Relaxed structures: La5YO9

Biaxial strain was applied to La5YO9 in the (010) plane. Positive strain is tensile. Indices refer to the conventional cell of the ordered crystal (Cm). On the hexagonal axes of the simpler crystal in which Y and La aren't told apart, (010) is of the type {11-20}. The atoms and the rest of the lattice relaxed, so that the only stress is the imposed one.

La5YO9 (Cm), -1.2% biaxial strain in the (010) plane, relaxed in PBEsol (VASP):
{"group": "Cm", "cell": {"a": 19.825, "b": 3.919, "c": 5.921, "beta": 90.12}, "sites": [["La", "2a", 0.1079, 0, 0.2343], ["La", "2a", 0.22, 0, 0.7535], ["La", "2a", 0.2779, 0.5, 0.2434], ["La", "2a", 0.3919, 0.5, 0.7586], ["La", "2a", 0.446, 0, 0.2432], ["O", "2a", 0.0016, 0, 0.0106], ["O", "2a", 0.0575, 0.5, 0.3637], ["O", "2a", 0.1057, 0, 0.6527], ["O", "2a", 0.16, 0.5, 0.9847], ["O", "2a", 0.2217, 0, 0.3491], ["O", "2a", 0.2771, 0.5, 0.6489], ["O", "2a", 0.3343, 0, 0.0035], ["O", "2a", 0.3901, 0.5, 0.3575], ["O", "2a", 0.4496, 0, 0.6577], ["Y", "2a", 0.0588, 0.5, 0.7386]]}

La5YO9 (Cm), -2.4% biaxial strain in the (010) plane, relaxed in PBEsol (VASP):
{"group": "Cm", "cell": {"a": 19.584, "b": 3.967, "c": 5.849, "beta": 90.12}, "sites": [["La", "2a", 0.1073, 0, 0.2341], ["La", "2a", 0.221, 0, 0.7552], ["La", "2a", 0.2768, 0.5, 0.2418], ["La", "2a", 0.3926, 0.5, 0.7595], ["La", "2a", 0.4451, 0, 0.2423], ["O", "2a", 0.0012, 0, 0.0102], ["O", "2a", 0.0582, 0.5, 0.3625], ["O", "2a", 0.1052, 0, 0.6546], ["O", "2a", 0.1604, 0.5, 0.9857], ["O", "2a", 0.2223, 0, 0.3484], ["O", "2a", 0.2766, 0.5, 0.6499], ["O", "2a", 0.334, 0, 0.0022], ["O", "2a", 0.3904, 0.5, 0.3555], ["O", "2a", 0.4492, 0, 0.6587], ["Y", "2a", 0.0595, 0.5, 0.7396]]}

La5YO9 (Cm), -3.6% biaxial strain in the (010) plane, relaxed in PBEsol (VASP):
{"group": "Cm", "cell": {"a": 19.343, "b": 4.018, "c": 5.777, "beta": 90.12}, "sites": [["La", "2a", 0.0557, 0.5, 0.7586], ["La", "2a", 0.1067, 0, 0.2397], ["La", "2a", 0.2243, 0, 0.7598], ["La", "2a", 0.2781, 0.5, 0.2433], ["La", "2a", 0.3932, 0.5, 0.7661], ["O", "2a", 0.0512, 0.5, 0.34], ["O", "2a", 0.1093, 0, 0.6466], ["O", "2a", 0.1661, 0.5, 0.9989], ["O", "2a", 0.224, 0, 0.349], ["O", "2a", 0.2769, 0.5, 0.6526], ["O", "2a", 0.3393, 0, 0.0135], ["O", "2a", 0.3953, 0.5, 0.3437], ["O", "2a", 0.441, 0, 0.6389], ["O", "2a", 0.4991, 0.5, 0.99], ["Y", "2a", 0.4397, 0, 0.2595]]}

La5YO9 (Cm), -3.6% biaxial strain in the (010) plane, other dimensions held, relaxed in PBEsol (VASP):
{"group": "Cm", "cell": {"a": 19.343, "b": 3.872, "c": 5.777, "beta": 90.12}, "sites": [["La", "2a", 0.0544, 0.5, 0.761], ["La", "2a", 0.1082, 0, 0.2391], ["La", "2a", 0.223, 0, 0.7619], ["La", "2a", 0.2795, 0.5, 0.2417], ["La", "2a", 0.3918, 0.5, 0.7657], ["O", "2a", 0.0513, 0.5, 0.3429], ["O", "2a", 0.1095, 0, 0.6461], ["O", "2a", 0.1662, 0.5, 0.9987], ["O", "2a", 0.2233, 0, 0.3509], ["O", "2a", 0.2776, 0.5, 0.6502], ["O", "2a", 0.3393, 0, 0.0111], ["O", "2a", 0.3946, 0.5, 0.3446], ["O", "2a", 0.4422, 0, 0.6355], ["O", "2a", 0.4977, 0.5, 0.9956], ["Y", "2a", 0.4415, 0, 0.2551]]}
